ScHfZnIn (P4mm)

The starting structure is a calculated one from the Alexandria database (agm005194908).

Our DFT code relaxed the cell in r2SCAN, with our DFT code's soft PAW datasets, plane waves to 500 eV, Gaussian smearing of 0.1 eV. A copy was also relaxed with PBEsol (our DFT code).

Computing times, on virtual CPUs of a shared AMD EPYC server
Method | k-points | One run
r2SCAN (our DFT code) | 12×12×5 | 50 s on 1 CPU
PBEsol (our DFT code) | 12×12×5 | 29 s on 1 CPU
r2SCAN+rVV10 (VASP) | 12×12×5 | not given
MS0 (VASP) | 12×12×5 | not given
HSE06 (our DFT code) | 10×10×4 | 58 s on 4 CPUs
HISS (our DFT code) | 10×10×4 | 44 s on 4 CPUs
One run is the wall time to compute the 4-atom cell from scratch, at fixed geometry with those k-points, plus any analysis of its bands, orbitals and charges, which differs between methods.

The plasma energy is the unscreened one, from the bands' slopes on the Fermi surface, which was sampled on a fine grid of its own, and not on the k-mesh. It is not the plasmon's energy, which is shifted by transitions between bands. Among metals that have been measured, Drude fits to optical data mostly come within 10% of such values for simple and noble metals. They are up to about 40% lower for transition metals and their compounds, and lower still for strongly correlated ones. The mean over directions is a root mean square. Spin-orbit coupling can matter with Hf: in tests on metals with 5d elements, it lowered the plasma energy by 5% typically and 17% at most. The resistivity is only the part that phonons cause in a perfect, ordered crystal, by the Boltzmann equation with harmonic phonons and no thermal expansion. In tests, half of 74 compounds measured 1.1 to 2 times r2SCAN's value, or 1.2 to 2.1 times PBEsol's, in part from their defects. A quarter measured more, carbides often several times as much, and a few about a third less than was computed. Spin-orbit coupling is left out, and can matter with Hf: in tests with Ta, W, Re, Ir and Pt, leaving it out put the resistivity 4 to 36% low. The mean over directions is the inverse of the mean conductivity, and is near a polycrystal's value.

{"space_group": "P4mm (No. 99)", "abc_angstrom": [3.173, 3.173, 7.886], "angles": [90, 90, 90], "sites": [["Sc", "1a", 0, 0, 0.0004], ["Zn", "1b", 0.5, 0.5, 0.2326], ["In", "1b", 0.5, 0.5, 0.7293], ["Hf", "1a", 0, 0, 0.4576]]}

Property | r2SCAN | PBEsol
Formation energy (eV/atom) | −0.338 | −0.313
Volume per atom (Å³) | 19.85 | 19.33
Resistivity from phonons at 300 K (mean over directions), in μΩ cm | 52.3 | 50.1
Drude plasma energy (mean over directions), in eV | 2.79 | 2.84

It has no band gap in r2SCAN, and the states at the Fermi level are mainly Sc d and Hf d. It has none in HSE06 or HISS either.

At 0 K, r2SCAN finds no imaginary vibration in a supercell of 128 atoms.